Relaxed structures: Al2S3

One point defect at a time was put into Al2S3: Al vacancy; S-on-Al antisite; S interstitial. The perfect cell has 30 atoms. Its lattice was held, and the atoms relaxed.

A neutral Al vacancy in Al2S3 (R-3c), 30-atom cell, spin-polarized, relaxed in PBEsol (Quantum ESPRESSO):
29
Lattice="3.01 5.2134 0 3.01 -5.2134 0 0 0 -16.2945" pbc="T T T"
Al 3.01 -1.738 -16.091
S 2.084 0.143 -14.935
S 4.854 1.733 -14.935
S 2.092 3.337 -14.935
Al 0 0 -13.83
Al 3.01 1.738 -13.35
S 3.932 -3.614 -12.211
S 0.924 -1.598 -12.211
S 4.174 -0.001 -12.211
Al 3.01 -1.738 -11.105
Al 0 0 -10.61
S 2.085 -3.333 -9.497
S 4.854 -1.741 -9.497
S 2.091 -0.139 -9.497
Al 3.01 1.738 -8.377
Al 3.01 -1.738 -7.874
S 3.973 0.13 -6.803
S 1.136 1.708 -6.803
S 3.921 3.376 -6.803
Al 0 0 -5.516
Al 3.01 1.738 -5.215
S 1.903 0.032 -4.086
S 5.041 1.632 -4.086
S 2.086 3.55 -4.086
Al 3.01 -1.738 -2.948
S 3.9 -3.358 -1.375
S 1.162 -1.699 -1.375
S 3.968 -0.157 -1.375
Al 3.01 1.738 -0.314

A neutral S-on-Al antisite in Al2S3 (R-3c), 30-atom cell, spin-polarized, relaxed in PBEsol (Quantum ESPRESSO):
30
Lattice="3.01 5.2134 0 3.01 -5.2134 0 0 0 -16.2945" pbc="T T T"
Al 2.953 -1.712 -15.968
S 1.981 0.146 -14.855
S 4.73 1.764 -14.935
S 2.018 3.381 -14.89
Al 5.927 0.057 -13.782
Al 2.953 1.794 -13.291
S 3.878 -3.56 -12.207
S 4.133 0.069 -12.179
S 3.892 3.671 -12.192
Al 2.98 -1.681 -11.093
Al 3.009 -5.158 -10.589
S 2.113 -3.27 -9.494
S 4.86 -1.699 -9.521
S 2.095 -0.08 -9.484
Al 3.043 1.804 -8.4
Al 3.063 -1.679 -7.893
S 4.083 0.183 -6.875
S 1.249 1.823 -6.752
S 3.981 3.383 -6.814
Al 0.125 0.06 -5.653
Al 3.191 1.693 -5.245
S 2.034 -0.051 -4.243
S 2.152 -3.647 -4.082
S 2.151 3.578 -4.061
Al 3.02 -1.785 -2.975
S 3.017 4.82 -2.418
S 4.066 3.295 -1.436
S 3.757 -3.326 -1.272
S 3.625 -0.168 -1.288
Al 2.775 1.7 -0.19

A neutral S interstitial in Al2S3 (R-3c), 30-atom cell, relaxed in PBEsol (Quantum ESPRESSO):
31
Lattice="3.01 5.2134 0 3.01 -5.2134 0 0 0 -16.2945" pbc="T T T"
Al 3.031 -1.59 -16.127
S 4.763 0.865 -15.951
S 2.015 0.205 -14.978
S 2.168 3.289 -14.93
S 2.144 -3.061 -14.388
Al 0.06 -0.041 -13.73
Al 2.973 1.718 -13.319
S 4.178 -0.029 -12.256
S 1.027 1.54 -12.053
S 3.901 3.585 -12.13
Al 3.027 -1.769 -11.098
Al 2.999 5.179 -10.569
S 2.065 -3.369 -9.521
S 4.832 -1.748 -9.484
S 2.085 -0.19 -9.502
Al 2.986 1.703 -8.431
Al 2.972 -1.771 -7.918
S 1.118 1.695 -6.857
S 3.88 0.111 -6.83
S 3.891 3.296 -6.843
Al 5.964 -0.043 -5.765
Al 2.936 1.712 -5.263
S 5.035 -1.631 -4.18
S 1.75 -0.022 -4.178
S 5.023 1.559 -4.18
Al 2.905 -1.793 -3.141
Al 5.94 -0.021 -2.563
S 3.725 -0.163 -1.676
S 3.846 -3.281 -1.5
S 1.091 -1.709 -1.422
Al 2.85 1.802 -0.433
